Relaxed structures: WPtCu

Films of WPtCu with (100) faces were cut to different thicknesses. Each has the bulk's composition, and bare surfaces. Indices refer to the conventional cell of the ordered crystal (P4/nmm). The in-plane lattice was held at the bulk's, and all atoms relaxed.

WPtCu (P4/nmm), relaxed in r2SCAN+rVV10:
{"group": "P4/nmm", "origin": 2, "cell": {"a": 2.746, "c": 11.166}, "sites": [["Cu", "2c", 0.25, 0.25, 0.5676], ["Pt", "2c", 0.25, 0.25, 0.2679], ["W", "2c", 0.25, 0.25, 0.9029]]}

The (100) surface of WPtCu (P4/nmm), 4.1 Å film, relaxed in r2SCAN:
9
Lattice="2.7535 0 0 0 11.2241 0 0 0 15.7434" pbc="T T F"
Pt 0 2.825 6.291
Cu 0 6.334 6.712
W 0 10.363 6.664
W 1.377 1.282 7.872
Cu 1.377 4.517 7.872
Pt 1.377 8.343 7.872
Cu 0 6.334 9.032
W 0 10.363 9.079
Pt 0 2.825 9.452

The (100) surface of WPtCu (P4/nmm), 4.1 Å film, relaxed in PBEsol:
9
Lattice="2.7434 0 0 0 11.1631 0 0 0 15.7434" pbc="T T F"
Pt 0 2.817 6.305
Cu 0 6.288 6.713
W 0 10.315 6.673
W 1.372 1.271 7.872
Cu 1.372 4.49 7.872
Pt 1.372 8.295 7.872
Cu 0 6.288 9.03
W 0 10.315 9.07
Pt 0 2.817 9.438

The (100) surface of WPtCu (P4/nmm), 4.1 Å film, relaxed in r2SCAN+rVV10:
9
Lattice="2.7457 0 0 0 11.1691 0 0 0 15.7434" pbc="T T F"
Pt 0 2.822 6.291
Cu 0 6.293 6.711
W 0 10.311 6.663
W 1.373 1.282 7.872
Cu 1.373 4.495 7.872
Pt 1.373 8.295 7.872
Cu 0 6.293 9.033
W 0 10.311 9.08
Pt 0 2.822 9.453

The (100) surface of WPtCu (P4/nmm), 5.5 Å film, relaxed in r2SCAN:
12
Lattice="2.7535 0 0 0 11.2241 0 0 0 17.1151" pbc="T T F"
Pt 0 3.013 6.567
Cu 0 6.116 6.66
W 0 10.439 6.683
Pt 1.377 8.264 7.249
W 1.377 1.267 7.956
Cu 1.377 4.623 8.061
Cu 0 6.601 9.054
W 0 9.957 9.159
Pt 0 2.96 9.866
W 1.377 0.785 10.432
Cu 1.377 5.108 10.455
Pt 1.377 8.212 10.548

The (100) surface of WPtCu (P4/nmm), 5.5 Å film, relaxed in PBEsol:
12
Lattice="2.7434 0 0 0 11.1631 0 0 0 17.1151" pbc="T T F"
Pt 0 2.996 6.571
Cu 0 6.083 6.672
W 0 10.412 6.676
Pt 1.372 8.24 7.263
W 1.372 1.264 7.964
Cu 1.372 4.586 8.068
Cu 0 6.577 9.047
W 0 9.899 9.152
Pt 0 2.923 9.852
W 1.372 0.752 10.439
Cu 1.372 5.08 10.443
Pt 1.372 8.167 10.544

The (100) surface of WPtCu (P4/nmm), 5.5 Å film, relaxed in r2SCAN+rVV10:
12
Lattice="2.7457 0 0 0 11.1691 0 0 0 17.1151" pbc="T T F"
Pt 0 3.008 6.567
Cu 0 6.066 6.656
W 0 10.398 6.679
Pt 1.373 8.219 7.249
W 1.373 1.271 7.964
Cu 1.373 4.596 8.076
Cu 0 6.573 9.04
W 0 9.898 9.151
Pt 0 2.95 9.866
W 1.373 0.771 10.436
Cu 1.373 5.103 10.459
Pt 1.373 8.161 10.548

The (100) surface of WPtCu (P4/nmm), 6.9 Å film, relaxed in r2SCAN:
15
Lattice="2.7535 0 0 0 11.2241 0 0 0 18.4868" pbc="T T F"
Pt 0 3.009 6.532
Cu 0 6.301 6.684
W 0 10.282 6.661
Pt 1.377 8.247 7.68
W 1.377 1.08 7.781
Cu 1.377 4.779 7.938
Pt 0 2.894 9.243
Cu 0 6.47 9.243
W 0 10.099 9.243
Cu 1.377 4.779 10.549
W 1.377 1.08 10.706
Pt 1.377 8.247 10.807
Cu 0 6.301 11.803
W 0 10.282 11.826
Pt 0 3.009 11.954

The (100) surface of WPtCu (P4/nmm), 6.9 Å film, relaxed in PBEsol:
15
Lattice="2.7434 0 0 0 11.1631 0 0 0 18.4868" pbc="T T F"
Pt 0 3.002 6.562
Cu 0 6.261 6.69
W 0 10.224 6.66
Pt 1.372 8.204 7.689
W 1.372 1.06 7.789
Cu 1.372 4.758 7.958
Pt 0 2.876 9.243
Cu 0 6.451 9.243
W 0 10.04 9.243
Cu 1.372 4.758 10.529
W 1.372 1.06 10.698
Pt 1.372 8.204 10.798
Cu 0 6.261 11.797
W 0 10.224 11.827
Pt 0 3.002 11.925

The (100) surface of WPtCu (P4/nmm), 6.9 Å film, relaxed in r2SCAN+rVV10:
15
Lattice="2.7457 0 0 0 11.1691 0 0 0 18.4868" pbc="T T F"
Pt 0 3.01 6.543
Cu 0 6.26 6.67
W 0 10.224 6.661
Pt 1.373 8.193 7.688
W 1.373 1.075 7.785
Cu 1.373 4.768 7.948
Pt 0 2.888 9.243
Cu 0 6.44 9.243
W 0 10.044 9.243
Cu 1.373 4.768 10.539
W 1.373 1.075 10.702
Pt 1.373 8.193 10.798
Cu 0 6.26 11.817
W 0 10.224 11.826
Pt 0 3.01 11.944
